Relaxed structures: Cd2SnPbP3Sb

In Cd2SnPbP3Sb, every Sb atom was replaced by As or Bi. Each began in the structure of Cd2SnPbP3Sb, and the atoms and the lattice relaxed within its symmetry.

Cd2SnPbP3As (P1), relaxed in PBEsol (VASP):
8
Lattice="6.6368 -2.9815 0.0251 6.6364 2.9808 0.02 -2.7119 -0.0046 5.3517" pbc="T T T"
Cd 11.196 0.075 0.747
P 2.664 -1.318 1.369
Pb 7.272 0.135 2.045
P 5.23 1.626 2.723
Sn 3.282 0.145 3.341
P 7.96 -1.397 4.064
Cd -0.625 0.07 4.661
As 3.911 -1.447 5.315

Cd2SnPbP3Bi (P1), relaxed in PBEsol (VASP):
8
Lattice="6.7964 -3.0214 0.024 6.7926 3.0128 -0.0048 -2.7876 -0.024 5.5238" pbc="T T T"
Cd 11.248 -0.005 0.862
P 2.674 -1.278 1.433
Pb 7.417 0.18 2.114
P 5.348 1.67 2.803
Sn 3.351 0.223 3.392
P 8.183 -1.35 4.163
Cd -0.397 -0.038 4.735
Bi 3.99 -1.656 5.441

Cd2SnPbP3As (P1), held on the lattice of Cd2SnPbP3Sb, relaxed in r2SCAN (VASP):
8
Lattice="6.7684 -3.0523 0.0279 6.7654 3.0456 0.0126 -2.7675 -0.0125 5.5031" pbc="T T T"
Cd 11.427 0.067 0.759
P 2.712 -1.349 1.432
Pb 7.416 0.129 2.104
P 5.325 1.633 2.795
Sn 3.344 0.138 3.431
P 8.126 -1.448 4.155
Cd -0.65 0.061 4.799
As 3.984 -1.45 5.458

Cd2SnPbP3As (P1), held on the lattice of Cd2SnPbP3Sb, relaxed in PBEsol (VASP):
8
Lattice="6.7348 -3.0264 0.0357 6.7332 3.023 0.0195 -2.7479 -0.014 5.4609" pbc="T T T"
Cd 11.368 0.068 0.768
P 2.706 -1.34 1.407
Pb 7.382 0.13 2.097
P 5.305 1.643 2.78
Sn 3.333 0.139 3.409
P 8.08 -1.431 4.15
Cd -0.636 0.058 4.764
As 3.97 -1.462 5.426
